Computed properties of Pb5Sn2S7 (P-1)

The starting structure is that of PbS (Fm-3m), with 2/7 of the Pb replaced by Sn in one ordered arrangement.

PBEsol: plane-wave DFT (our DFT code), gave the structure
PET-OMat-S: machine-learned potential, relaxed for itself

Computing times, on virtual CPUs of a shared AMD EPYC server
Method | k-points | One run
PBEsol (our DFT code) | 4×4×3 | 63 s on 1 CPU
r2SCAN (VASP) | 4×4×3 | not given
PET-OMat-S | n/a | under 1 s on 1 CPU
One run is the wall time to compute the 14-atom cell from scratch, at fixed geometry with those k-points, plus any analysis of its bands, orbitals and charges, which differs between methods.

The relaxed crystal lies within 0.1 Å of the higher symmetry C2/m. In a test of crystals so near a higher symmetry, about one in twenty had stopped over 1 meV per atom short of its minimum. The formation energy's elemental references include the S8 molecule.

The crystal is triclinic (P-1). Its primitive cell in extended XYZ format, in Å:
14
Lattice="0.0013 -5.8757 0.0002 -6.5412 2.9393 0.0032 1.3128 0 -9.152" pbc="T T T"
S -2.631 -2.937 -7.779
S 0.029 0 -6.483
S -3.859 -0.011 -5.217
S -1.368 -2.926 -3.932
S -5.256 -2.937 -2.665
S -2.596 0.001 -1.37
S 0.001 -2.938 0
Sn -3.911 -2.93 -5.22
Sn -1.316 -0.006 -3.929
Pb 0.023 -2.938 -6.518
Pb -5.25 0.002 -2.631
Pb -2.642 -2.937 -1.31
Pb 0 0 0
Pb -2.585 0.001 -7.838

Sn has 6 S at 2.85 to 2.96 Å; Pb has 6 S at 2.91 to 2.98 Å.

Property | PBEsol | PET-OMat-S
Formation energy (eV/atom) | −0.530 | −0.513
Volume per atom (Å³) | 25.12 | 26.46
Highest TO phonon at Γ (cm⁻¹) | 220 | 211

It has no band gap in PBEsol. r2SCAN in our DFT code has no result, as its relaxation didn't settle in 14 steps.

The polar vibrations of monochalcogenides of Ge, Sn or Pb are sensitive to the pseudopotential, the basis and, with a narrow gap or none, the k-mesh. Under one functional, two programs can differ on them by tens of cm⁻¹, and even on whether the cell is stable, so a difference between methods needn't come from the functional. At 0 K, PBEsol finds it unstable, with imaginary vibration at the zone centre (down to 50i cm⁻¹).